Relaxed structures: Zn2GeSiN4

In Zn2GeSiN4, every Zn atom was replaced by Mg or Sn. Each began in the structure of Zn2GeSiN4, and the atoms and the lattice relaxed within its symmetry.

Sn2GeSiN4 (Pc), held on the lattice of Zn2GeSiN4, relaxed in PBEsol (VASP):
{"group": "Pc", "cell": {"a": 5.11, "b": 5.342, "c": 8.121, "beta": 128.86}, "sites": [["Ge", "2a", 0.4351, 0.1677, 0.4089], ["N", "2a", 0.1166, 0.2464, 0.4354], ["N", "2a", 0.225, 0.1495, 0.8065], ["N", "2a", 0.3048, 0.334, 0.1676], ["N", "2a", 0.7523, 0.4254, 0.562], ["Si", "2a", 0.14, 0.3683, 0.6323], ["Sn", "2a", 0.6529, 0.2493, 0.125], ["Sn", "2a", 0.8711, 0.1831, 0.8623]]}
